Relaxed structures: La2InO2

Biaxial strain was applied to La2InO2 in the (001) plane. Positive strain is tensile. Indices refer to the conventional cell of the ordered crystal (I4/mmm). The atoms and the rest of the lattice relaxed, so that the only stress is the imposed one.

La2InO2 (I4/mmm), unstable to distortion according to a learned potential, relaxed in r2SCAN:
{"group": "I4/mmm", "cell": {"a": 4.044, "c": 14.988}, "sites": [["In", "2a", 0, 0, 0], ["La", "4e", 0, 0, 0.3319], ["O", "4d", 0, 0.5, 0.25]]}

La2InO2 (I4/mmm), unstable to distortion according to a learned potential, relaxed in PBEsol:
{"group": "I4/mmm", "cell": {"a": 4.05, "c": 14.051}, "sites": [["In", "2a", 0, 0, 0], ["La", "4e", 0, 0, 0.3349], ["O", "4d", 0, 0.5, 0.25]]}

La2InO2 (I4/mmm), unstable to distortion according to a learned potential, relaxed in r2SCAN+SOC:
{"group": "I4/mmm", "cell": {"a": 4.044, "c": 14.954}, "sites": [["In", "2a", 0, 0, 0], ["La", "4e", 0, 0, 0.332], ["O", "4d", 0, 0.5, 0.25]]}

La2InO2 (I4/mmm), unstable to distortion according to a learned potential, relaxed in HSEsol:
{"group": "I4/mmm", "cell": {"a": 3.997, "c": 14.956}, "sites": [["In", "2a", 0, 0, 0], ["La", "4e", 0, 0, 0.3313], ["O", "4d", 0, 0.5, 0.25]]}

La2InO2 (I4/mmm), unstable to distortion according to a learned potential, relaxed in HSE06:
{"group": "I4/mmm", "cell": {"a": 4.032, "c": 15.222}, "sites": [["In", "2a", 0, 0, 0], ["La", "4e", 0, 0, 0.3301], ["O", "4d", 0, 0.5, 0.25]]}

La2InO2 (I4/mmm), -1.6% biaxial strain in the (001) plane, relaxed in r2SCAN:
{"group": "I4/mmm", "cell": {"a": 3.978, "c": 15.22}, "sites": [["In", "2a", 0, 0, 0], ["La", "4e", 0, 0, 0.3326], ["O", "4d", 0, 0.5, 0.25]]}

La2InO2 (I4/mmm), -1.6% biaxial strain in the (001) plane, relaxed in PBEsol:
{"group": "I4/mmm", "cell": {"a": 3.985, "c": 14.498}, "sites": [["In", "2a", 0, 0, 0], ["La", "4e", 0, 0, 0.3346], ["O", "4d", 0, 0.5, 0.25]]}

La2InO2 (I4/mmm), -1.6% biaxial strain in the (001) plane, relaxed in r2SCAN+SOC:
{"group": "I4/mmm", "cell": {"a": 3.98, "c": 15.195}, "sites": [["In", "2a", 0, 0, 0], ["La", "4e", 0, 0, 0.3326], ["O", "4d", 0, 0.5, 0.25]]}

La2InO2 (I4/mmm), -1.6% biaxial strain in the (001) plane, relaxed in HSEsol:
{"group": "I4/mmm", "cell": {"a": 3.934, "c": 15.211}, "sites": [["In", "2a", 0, 0, 0], ["La", "4e", 0, 0, 0.3318], ["O", "4d", 0, 0.5, 0.25]]}

La2InO2 (I4/mmm), -1.6% biaxial strain in the (001) plane, relaxed in HSE06:
{"group": "I4/mmm", "cell": {"a": 3.968, "c": 15.443}, "sites": [["In", "2a", 0, 0, 0], ["La", "4e", 0, 0, 0.3307], ["O", "4d", 0, 0.5, 0.25]]}

La2InO2 (I4/mmm), -0.8% biaxial strain in the (001) plane, relaxed in r2SCAN:
{"group": "I4/mmm", "cell": {"a": 4.011, "c": 15.121}, "sites": [["In", "2a", 0, 0, 0], ["La", "4e", 0, 0, 0.3322], ["O", "4d", 0, 0.5, 0.25]]}

La2InO2 (I4/mmm), -0.8% biaxial strain in the (001) plane, relaxed in PBEsol:
{"group": "I4/mmm", "cell": {"a": 4.018, "c": 14.24}, "sites": [["In", "2a", 0, 0, 0], ["La", "4e", 0, 0, 0.335], ["O", "4d", 0, 0.5, 0.25]]}

La2InO2 (I4/mmm), -0.8% biaxial strain in the (001) plane, relaxed in r2SCAN+SOC:
{"group": "I4/mmm", "cell": {"a": 4.012, "c": 15.09}, "sites": [["In", "2a", 0, 0, 0], ["La", "4e", 0, 0, 0.3323], ["O", "4d", 0, 0.5, 0.25]]}

La2InO2 (I4/mmm), -0.8% biaxial strain in the (001) plane, relaxed in HSEsol:
{"group": "I4/mmm", "cell": {"a": 3.966, "c": 15.089}, "sites": [["In", "2a", 0, 0, 0], ["La", "4e", 0, 0, 0.3315], ["O", "4d", 0, 0.5, 0.25]]}

La2InO2 (I4/mmm), -0.8% biaxial strain in the (001) plane, relaxed in HSE06:
{"group": "I4/mmm", "cell": {"a": 4.0, "c": 15.332}, "sites": [["In", "2a", 0, 0, 0], ["La", "4e", 0, 0, 0.3304], ["O", "4d", 0, 0.5, 0.25]]}

La2InO2 (I4/mmm), +0.8% biaxial strain in the (001) plane, relaxed in r2SCAN:
{"group": "I4/mmm", "cell": {"a": 4.075, "c": 14.748}, "sites": [["In", "2a", 0, 0, 0], ["La", "4e", 0, 0, 0.3322], ["O", "4d", 0, 0.5, 0.25]]}

La2InO2 (I4/mmm), +0.8% biaxial strain in the (001) plane, relaxed in PBEsol:
{"group": "I4/mmm", "cell": {"a": 4.083, "c": 13.881}, "sites": [["In", "2a", 0, 0, 0], ["La", "4e", 0, 0, 0.3347], ["O", "4d", 0, 0.5, 0.25]]}

La2InO2 (I4/mmm), +0.8% biaxial strain in the (001) plane, relaxed in r2SCAN+SOC:
{"group": "I4/mmm", "cell": {"a": 4.077, "c": 14.713}, "sites": [["In", "2a", 0, 0, 0], ["La", "4e", 0, 0, 0.3323], ["O", "4d", 0, 0.5, 0.25]]}

La2InO2 (I4/mmm), +0.8% biaxial strain in the (001) plane, relaxed in HSEsol:
{"group": "I4/mmm", "cell": {"a": 4.029, "c": 14.817}, "sites": [["In", "2a", 0, 0, 0], ["La", "4e", 0, 0, 0.3311], ["O", "4d", 0, 0.5, 0.25]]}

La2InO2 (I4/mmm), +0.8% biaxial strain in the (001) plane, relaxed in HSE06:
{"group": "I4/mmm", "cell": {"a": 4.065, "c": 15.092}, "sites": [["In", "2a", 0, 0, 0], ["La", "4e", 0, 0, 0.3298], ["O", "4d", 0, 0.5, 0.25]]}

La2InO2 (I4/mmm), +1.6% biaxial strain in the (001) plane, relaxed in r2SCAN:
{"group": "I4/mmm", "cell": {"a": 4.108, "c": 14.406}, "sites": [["In", "2a", 0, 0, 0], ["La", "4e", 0, 0, 0.333], ["O", "4d", 0, 0.5, 0.25]]}

La2InO2 (I4/mmm), +1.6% biaxial strain in the (001) plane, relaxed in PBEsol:
{"group": "I4/mmm", "cell": {"a": 4.115, "c": 13.71}, "sites": [["In", "2a", 0, 0, 0], ["La", "4e", 0, 0, 0.3344], ["O", "4d", 0, 0.5, 0.25]]}

La2InO2 (I4/mmm), +1.6% biaxial strain in the (001) plane, relaxed in r2SCAN+SOC:
{"group": "I4/mmm", "cell": {"a": 4.109, "c": 14.405}, "sites": [["In", "2a", 0, 0, 0], ["La", "4e", 0, 0, 0.3329], ["O", "4d", 0, 0.5, 0.25]]}

La2InO2 (I4/mmm), +1.6% biaxial strain in the (001) plane, relaxed in HSEsol:
{"group": "I4/mmm", "cell": {"a": 4.061, "c": 14.675}, "sites": [["In", "2a", 0, 0, 0], ["La", "4e", 0, 0, 0.3309], ["O", "4d", 0, 0.5, 0.25]]}

La2InO2 (I4/mmm), +1.6% biaxial strain in the (001) plane, relaxed in HSE06:
{"group": "I4/mmm", "cell": {"a": 4.097, "c": 14.959}, "sites": [["In", "2a", 0, 0, 0], ["La", "4e", 0, 0, 0.3295], ["O", "4d", 0, 0.5, 0.25]]}

La2InO2 (I4/mmm), +1.6% biaxial strain in the (001) plane, other dimensions held, relaxed in r2SCAN:
{"group": "I4/mmm", "cell": {"a": 4.108, "c": 14.989}, "sites": [["In", "2a", 0, 0, 0], ["La", "4e", 0, 0, 0.3303], ["O", "4d", 0, 0.5, 0.25]]}

La2InO2 (I4/mmm), +1.6% biaxial strain in the (001) plane, other dimensions held, relaxed in PBEsol:
{"group": "I4/mmm", "cell": {"a": 4.115, "c": 14.051}, "sites": [["In", "2a", 0, 0, 0], ["La", "4e", 0, 0, 0.333], ["O", "4d", 0, 0.5, 0.25]]}

La2InO2 (I4/mmm), +1.6% biaxial strain in the (001) plane, other dimensions held, relaxed in r2SCAN+SOC:
{"group": "I4/mmm", "cell": {"a": 4.109, "c": 14.954}, "sites": [["In", "2a", 0, 0, 0], ["La", "4e", 0, 0, 0.3304], ["O", "4d", 0, 0.5, 0.25]]}

La2InO2 (I4/mmm), +1.6% biaxial strain in the (001) plane, other dimensions held, relaxed in HSEsol:
{"group": "I4/mmm", "cell": {"a": 4.061, "c": 14.957}, "sites": [["In", "2a", 0, 0, 0], ["La", "4e", 0, 0, 0.3297], ["O", "4d", 0, 0.5, 0.25]]}

La2InO2 (I4/mmm), +1.6% biaxial strain in the (001) plane, other dimensions held, relaxed in HSE06:
{"group": "I4/mmm", "cell": {"a": 4.097, "c": 15.217}, "sites": [["In", "2a", 0, 0, 0], ["La", "4e", 0, 0, 0.3285], ["O", "4d", 0, 0.5, 0.25]]}
